Relaxed structures: CaNb2Ru3

In CaNb2Ru3, one Nb atom in 8 was replaced by Zr, Mo or W. All runs used one cell of 24 atoms, in which the atoms and the lattice relaxed.

CaNb2Ru3 (P4/mmm), relaxed in r2SCAN+rVV10:
{"group": "P4/mmm", "cell": {"a": 3.175, "c": 10.148}, "sites": [["Ca", "1a", 0, 0, 0], ["Nb", "2g", 0, 0, 0.3383], ["Ru", "1d", 0.5, 0.5, 0.5], ["Ru", "2h", 0.5, 0.5, 0.2062]]}

CaNb2Ru3 (P4/mmm), relaxed in HSE06:
{"group": "P4/mmm", "cell": {"a": 3.179, "c": 10.148}, "sites": [["Ca", "1a", 0, 0, 0], ["Nb", "2g", 0, 0, 0.3378], ["Ru", "1d", 0.5, 0.5, 0.5], ["Ru", "2h", 0.5, 0.5, 0.2094]]}

Zr substituting for Nb in CaNb2Ru3 (P4/mmm), 1 in 8, relaxed in r2SCAN:
{"group": "I4mm", "cell": {"a": 6.394, "c": 20.37}, "sites": [["Ca", "2a", 0, 0, 0.0003], ["Ca", "2a", 0, 0, 0.5], ["Ca", "4b", 0, 0.5, 0.5], ["Nb", "2a", 0, 0, 0.3319], ["Nb", "2a", 0, 0, 0.6683], ["Nb", "2a", 0, 0, 0.8303], ["Nb", "4b", 0, 0.5, 0.1683], ["Nb", "4b", 0, 0.5, 0.3308], ["Ru", "8c", 0.2456, 0.2456, 0.6025], ["Ru", "8c", 0.2471, 0.2471, 0.7508], ["Ru", "8c", 0.25, 0.25, 0.8968], ["Zr", "2a", 0, 0, 0.1704]]}

Zr substituting for Nb in CaNb2Ru3 (P4/mmm), 1 in 8, relaxed in PBEsol:
{"group": "I4mm", "cell": {"a": 6.335, "c": 20.246}, "sites": [["Ca", "2a", 0, 0, 0.0003], ["Ca", "2a", 0, 0, 0.4999], ["Ca", "4b", 0, 0.5, 0.5], ["Nb", "2a", 0, 0, 0.3316], ["Nb", "2a", 0, 0, 0.6686], ["Nb", "2a", 0, 0, 0.8302], ["Nb", "4b", 0, 0.5, 0.1686], ["Nb", "4b", 0, 0.5, 0.3307], ["Ru", "8c", 0.2458, 0.2458, 0.6018], ["Ru", "8c", 0.2473, 0.2473, 0.7507], ["Ru", "8c", 0.25, 0.25, 0.8975], ["Zr", "2a", 0, 0, 0.1705]]}

Zr substituting for Nb in CaNb2Ru3 (P4/mmm), 1 in 8, relaxed in r2SCAN+rVV10:
{"group": "I4mm", "cell": {"a": 6.374, "c": 20.273}, "sites": [["Ca", "2a", 0, 0, 0.0003], ["Ca", "2a", 0, 0, 0.5], ["Ca", "4b", 0, 0.5, 0.5], ["Nb", "2a", 0, 0, 0.332], ["Nb", "2a", 0, 0, 0.6682], ["Nb", "2a", 0, 0, 0.8305], ["Nb", "4b", 0, 0.5, 0.1682], ["Nb", "4b", 0, 0.5, 0.331], ["Ru", "8c", 0.2458, 0.2458, 0.6019], ["Ru", "8c", 0.2472, 0.2472, 0.7508], ["Ru", "8c", 0.25, 0.25, 0.8974], ["Zr", "2a", 0, 0, 0.1702]]}

Zr substituting for Nb in CaNb2Ru3 (P4/mmm), 1 in 8, relaxed in HSE06:
{"group": "I4mm", "cell": {"a": 6.377, "c": 20.281}, "sites": [["Ca", "2a", 0, 0, 0.0004], ["Ca", "2a", 0, 0, 0.5], ["Ca", "4b", 0, 0.5, 0.4999], ["Nb", "2a", 0, 0, 0.332], ["Nb", "2a", 0, 0, 0.6684], ["Nb", "2a", 0, 0, 0.8306], ["Nb", "4b", 0, 0.5, 0.1681], ["Nb", "4b", 0, 0.5, 0.3309], ["Ru", "8c", 0.2455, 0.2455, 0.6033], ["Ru", "8c", 0.2471, 0.2471, 0.7508], ["Ru", "8c", 0.2499, 0.2499, 0.3961], ["Zr", "2a", 0, 0, 0.1703]]}

Mo substituting for Nb in CaNb2Ru3 (P4/mmm), 1 in 8, relaxed in r2SCAN:
{"group": "I4mm", "cell": {"a": 6.35, "c": 20.459}, "sites": [["Ca", "2a", 0, 0, 0.4996], ["Ca", "2a", 0, 0, 0.9999], ["Ca", "4b", 0, 0.5, 0.5], ["Mo", "2a", 0, 0, 0.1683], ["Nb", "2a", 0, 0, 0.3294], ["Nb", "2a", 0, 0, 0.6701], ["Nb", "2a", 0, 0, 0.8311], ["Nb", "4b", 0, 0.5, 0.17], ["Nb", "4b", 0, 0.5, 0.3305], ["Ru", "8c", 0.248, 0.248, 0.1048], ["Ru", "8c", 0.2494, 0.2494, 0.2497], ["Ru", "8c", 0.2498, 0.2498, 0.3957]]}

Mo substituting for Nb in CaNb2Ru3 (P4/mmm), 1 in 8, relaxed in PBEsol:
{"group": "I4mm", "cell": {"a": 6.295, "c": 20.284}, "sites": [["Ca", "2a", 0, 0, 0.0002], ["Ca", "2a", 0, 0, 0.4996], ["Ca", "4b", 0, 0.5, 0.4999], ["Mo", "2a", 0, 0, 0.1691], ["Nb", "2a", 0, 0, 0.3292], ["Nb", "2a", 0, 0, 0.6699], ["Nb", "2a", 0, 0, 0.8311], ["Nb", "4b", 0, 0.5, 0.1699], ["Nb", "4b", 0, 0.5, 0.3303], ["Ru", "8c", 0.2483, 0.2483, 0.1035], ["Ru", "8c", 0.2498, 0.2498, 0.2498], ["Ru", "8c", 0.2499, 0.2499, 0.3969]]}

Mo substituting for Nb in CaNb2Ru3 (P4/mmm), 1 in 8, relaxed in r2SCAN+rVV10:
{"group": "I4mm", "cell": {"a": 6.327, "c": 20.342}, "sites": [["Ca", "2a", 0, 0, 0.0002], ["Ca", "2a", 0, 0, 0.4995], ["Ca", "4b", 0, 0.5, 0], ["Mo", "2a", 0, 0, 0.1686], ["Nb", "2a", 0, 0, 0.3294], ["Nb", "2a", 0, 0, 0.6696], ["Nb", "2a", 0, 0, 0.8313], ["Nb", "4b", 0, 0.5, 0.1697], ["Nb", "4b", 0, 0.5, 0.3307], ["Ru", "8c", 0.2483, 0.2483, 0.1037], ["Ru", "8c", 0.2497, 0.2497, 0.2498], ["Ru", "8c", 0.2498, 0.2498, 0.3967]]}

Mo substituting for Nb in CaNb2Ru3 (P4/mmm), 1 in 8, relaxed in HSE06:
{"group": "I4mm", "cell": {"a": 6.345, "c": 20.424}, "sites": [["Ca", "2a", 0, 0, 0.4995], ["Ca", "2a", 0, 0, 0.999], ["Ca", "4b", 0, 0.5, 0], ["Mo", "2a", 0, 0, 0.1673], ["Nb", "2a", 0, 0, 0.3291], ["Nb", "2a", 0, 0, 0.67], ["Nb", "2a", 0, 0, 0.8311], ["Nb", "4b", 0, 0.5, 0.1702], ["Nb", "4b", 0, 0.5, 0.3308], ["Ru", "8c", 0.2477, 0.2477, 0.1072], ["Ru", "8c", 0.2492, 0.2492, 0.3938], ["Ru", "8c", 0.2498, 0.2498, 0.2495]]}

W substituting for Nb in CaNb2Ru3 (P4/mmm), 1 in 8, relaxed in r2SCAN:
{"group": "I4mm", "cell": {"a": 6.35, "c": 20.482}, "sites": [["Ca", "2a", 0, 0, 0], ["Ca", "2a", 0, 0, 0.4997], ["Ca", "4b", 0, 0.5, 0.4999], ["Nb", "2a", 0, 0, 0.3297], ["Nb", "2a", 0, 0, 0.6701], ["Nb", "2a", 0, 0, 0.8312], ["Nb", "4b", 0, 0.5, 0.1699], ["Nb", "4b", 0, 0.5, 0.3306], ["Ru", "8c", 0.2471, 0.2471, 0.1049], ["Ru", "8c", 0.2483, 0.2483, 0.2495], ["Ru", "8c", 0.2499, 0.2499, 0.3956], ["W", "2a", 0, 0, 0.1689]]}

W substituting for Nb in CaNb2Ru3 (P4/mmm), 1 in 8, relaxed in PBEsol:
{"group": "I4mm", "cell": {"a": 6.295, "c": 20.315}, "sites": [["Ca", "2a", 0, 0, 0.0002], ["Ca", "2a", 0, 0, 0.4997], ["Ca", "4b", 0, 0.5, 0.4999], ["Nb", "2a", 0, 0, 0.3298], ["Nb", "2a", 0, 0, 0.6701], ["Nb", "2a", 0, 0, 0.8311], ["Nb", "4b", 0, 0.5, 0.1699], ["Nb", "4b", 0, 0.5, 0.3305], ["Ru", "8c", 0.2475, 0.2475, 0.1035], ["Ru", "8c", 0.2486, 0.2486, 0.2496], ["Ru", "8c", 0.25, 0.25, 0.3968], ["W", "2a", 0, 0, 0.1692]]}

W substituting for Nb in CaNb2Ru3 (P4/mmm), 1 in 8, relaxed in r2SCAN+rVV10:
{"group": "I4mm", "cell": {"a": 6.327, "c": 20.384}, "sites": [["Ca", "2a", 0, 0, 0.0001], ["Ca", "2a", 0, 0, 0.4997], ["Ca", "4b", 0, 0.5, 0.4999], ["Nb", "2a", 0, 0, 0.3299], ["Nb", "2a", 0, 0, 0.6699], ["Nb", "2a", 0, 0, 0.8314], ["Nb", "4b", 0, 0.5, 0.1697], ["Nb", "4b", 0, 0.5, 0.3307], ["Ru", "8c", 0.2473, 0.2473, 0.104], ["Ru", "8c", 0.2484, 0.2484, 0.2495], ["Ru", "8c", 0.2499, 0.2499, 0.3964], ["W", "2a", 0, 0, 0.1688]]}

W substituting for Nb in CaNb2Ru3 (P4/mmm), 1 in 8, relaxed in HSE06:
{"group": "I4mm", "cell": {"a": 6.343, "c": 20.446}, "sites": [["Ca", "2a", 0, 0, 0.4996], ["Ca", "2a", 0, 0, 0.9998], ["Ca", "4b", 0, 0.5, 0.4999], ["Nb", "2a", 0, 0, 0.3299], ["Nb", "2a", 0, 0, 0.6698], ["Nb", "2a", 0, 0, 0.8312], ["Nb", "4b", 0, 0.5, 0.1699], ["Nb", "4b", 0, 0.5, 0.3308], ["Ru", "8c", 0.2473, 0.2473, 0.1069], ["Ru", "8c", 0.2485, 0.2485, 0.2494], ["Ru", "8c", 0.2498, 0.2498, 0.3937], ["W", "2a", 0, 0, 0.1684]]}
